Relaxed structures: Ag3AuSe2

Films of Ag3AuSe2 with (10-10) faces were cut to different thicknesses. Each has the bulk's composition, and bare surfaces. Indices refer to the conventional cell of the ordered crystal (R32). The in-plane lattice was held at the bulk's, and all atoms relaxed.

Ag3AuSe2 (R32), relaxed in PBEsol:
{"group": "R32", "cell": {"a": 7.264, "c": 8.392}, "sites": [["Ag", "9d", 0, 0.6992, 0], ["Au", "3b", 0, 0, 0.5], ["Se", "6c", 0, 0, 0.2044]]}

The (10-10) surface of Ag3AuSe2 (R32), 4.2 Å film, relaxed in PBEsol:
12
Lattice="7.2641 0 0 0 8.392 0 0 0 15.5071" pbc="T T F"
Se 3.935 1.071 6.347
Se 3.935 4.509 6.295
Au 3.935 6.913 6.378
Ag 1.81 5.541 7.695
Ag 6.059 5.541 7.695
Ag 2.119 0 7.754
Ag 5.751 0 7.753
Ag 2.427 2.851 7.812
Ag 5.442 2.851 7.812
Au 0.303 1.479 9.129
Se 0.303 3.883 9.212
Se 0.303 7.321 9.16

The (10-10) surface of Ag3AuSe2 (R32), 6.3 Å film, relaxed in PBEsol:
18
Lattice="7.2641 0 0 0 8.392 0 0 0 17.6041" pbc="T T F"
Se 3.667 1.746 6.218
Se 3.561 5.255 6.362
Au 3.508 7.698 6.431
Ag 5.483 3.443 7.273
Ag 5.725 6.211 7.48
Ag 5.584 0.654 7.609
Ag 3.004 2.791 8.497
Se 0.32 3.85 8.731
Au 0.622 1.399 8.802
Ag 3.049 5.595 8.802
Se 0.32 7.339 8.873
Ag 3.004 0.006 9.107
Ag 5.584 2.144 9.995
Ag 5.725 4.979 10.124
Ag 5.483 7.746 10.331
Au 3.508 3.491 11.173
Se 3.561 5.935 11.243
Se 3.667 1.051 11.386

The (10-10) surface of Ag3AuSe2 (R32), 8.4 Å film, relaxed in PBEsol:
24
Lattice="7.2641 0 0 0 8.392 0 0 0 19.7011" pbc="T T F"
Se 3.715 4.464 6.3
Au 3.72 6.905 6.337
Se 3.76 0.998 6.355
Ag 5.489 2.72 7.521
Ag 5.706 8.315 7.632
Ag 2.686 2.68 8.248
Ag 2.204 5.419 8.244
Ag 5.37 5.442 8.178
Ag 2.905 8.304 8.689
Se 0.228 7.004 8.949
Se 0.2 3.544 8.98
Au 0.337 1.108 9.232
Au 3.969 4.487 10.469
Se 3.832 2.051 10.721
Se 3.86 6.983 10.752
Ag 6.537 5.683 11.012
Ag 1.738 0.153 11.523
Ag 5.836 0.176 11.458
Ag 6.318 2.915 11.453
Ag 2.074 5.671 12.069
Ag 1.857 2.875 12.18
Se 0.128 4.596 13.346
Se 0.083 1.131 13.401
Au 0.088 7.081 13.364
